Relaxed structures: Ga2Al2AsSb3

In Ga2Al2AsSb3, every As atom was replaced by N or P. Each began in the structure of Ga2Al2AsSb3, and the atoms and the lattice relaxed within its symmetry.

Ga2Al2AsSb3 (C2), relaxed in r2SCAN (VASP):
{"group": "C2", "cell": {"a": 13.489, "b": 6.04, "c": 6.039, "beta": 116.57}, "sites": [["Al", "4c", 0.1194, 0.1114, 0.3835], ["As", "2b", 0, 0.8732, 0.5], ["Ga", "4c", 0.1213, 0.6379, 0.8591], ["Sb", "2a", 0, 0.3776, 0], ["Sb", "4c", 0.25, 0.3753, 0.7504]]}

Ga2Al2AsSb3 (C2), relaxed in PBEsol (VASP):
{"group": "C2", "cell": {"a": 13.457, "b": 6.027, "c": 6.026, "beta": 116.59}, "sites": [["Al", "4c", 0.1195, 0.1115, 0.3833], ["As", "2b", 0, 0.8722, 0.5], ["Ga", "4c", 0.1213, 0.6378, 0.8589], ["Sb", "2a", 0, 0.3784, 0], ["Sb", "4c", 0.25, 0.3753, 0.7511]]}

Ga2Al2AsSb3 (C2), relaxed in vdW-DF2 (SIESTA):
{"group": "C2", "cell": {"a": 14.052, "b": 6.296, "c": 6.294, "beta": 116.53}, "sites": [["Al", "4c", 0.1196, 0.1118, 0.3838], ["As", "2b", 0, 0.8786, 0.5], ["Ga", "4c", 0.1218, 0.6371, 0.8608], ["Sb", "2a", 0, 0.3723, 0], ["Sb", "4c", 0.25, 0.3756, 0.7454]]}

Ga2Al2NSb3 (C2), relaxed in PBEsol (VASP):
{"group": "C2", "cell": {"a": 12.48, "b": 5.745, "c": 5.756, "beta": 117.43}, "sites": [["Al", "4c", 0.1018, 0.9327, 0.7953], ["Ga", "4c", 0.1097, 0.3212, 0.4125], ["N", "2b", 0, 0.1192, 0.5], ["Sb", "2a", 0, 0.6212, 0], ["Sb", "4c", 0.2496, 0.6259, 0.7548]]}

Ga2Al2PSb3 (C2), relaxed in PBEsol (VASP):
{"group": "C2", "cell": {"a": 13.312, "b": 5.969, "c": 5.968, "beta": 116.63}, "sites": [["Al", "4c", 0.1168, 0.8953, 0.8463], ["Ga", "4c", 0.1191, 0.3553, 0.3884], ["P", "2b", 0, 0.1282, 0.5], ["Sb", "2a", 0, 0.621, 0], ["Sb", "4c", 0.25, 0.6248, 0.7493]]}

Ga2Al2PSb3 (C2), relaxed in TM (VASP):
{"group": "C2", "cell": {"a": 13.27, "b": 5.942, "c": 5.95, "beta": 116.61}, "sites": [["Al", "4c", 0.1167, 0.8948, 0.8432], ["Ga", "4c", 0.1191, 0.3566, 0.3849], ["P", "2b", 0, 0.1292, 0.5], ["Sb", "2a", 0, 0.6238, 0], ["Sb", "4c", 0.2498, 0.1221, 0.2497]]}

Ga2Al2PSb3 (C2), relaxed in vdW-DF2 (SIESTA):
{"group": "C2", "cell": {"a": 13.868, "b": 6.22, "c": 6.222, "beta": 116.53}, "sites": [["Al", "4c", 0.1166, 0.1045, 0.3882], ["Ga", "4c", 0.12, 0.6444, 0.8517], ["P", "2b", 0, 0.879, 0.5], ["Sb", "2a", 0, 0.3728, 0], ["Sb", "4c", 0.25, 0.3752, 0.7448]]}

Ga2Al2PSb3 (C2), held on the lattice of Ga2Al2AsSb3, relaxed in r2SCAN (VASP):
{"group": "C2", "cell": {"a": 13.49, "b": 6.04, "c": 6.039, "beta": 116.57}, "sites": [["Al", "4c", 0.1171, 0.1049, 0.3876], ["Ga", "4c", 0.1192, 0.6444, 0.8502], ["P", "2b", 0, 0.8736, 0.5], ["Sb", "2a", 0, 0.3777, 0], ["Sb", "4c", 0.25, 0.3751, 0.75]]}

Ga2Al2PSb3 (C2), held on the lattice of Ga2Al2AsSb3, relaxed in PBEsol (VASP):
{"group": "C2", "cell": {"a": 13.457, "b": 6.027, "c": 6.026, "beta": 116.59}, "sites": [["Al", "4c", 0.117, 0.1047, 0.3876], ["Ga", "4c", 0.1192, 0.6446, 0.8501], ["P", "2b", 0, 0.8722, 0.5], ["Sb", "2a", 0, 0.3786, 0], ["Sb", "4c", 0.25, 0.3752, 0.7506]]}
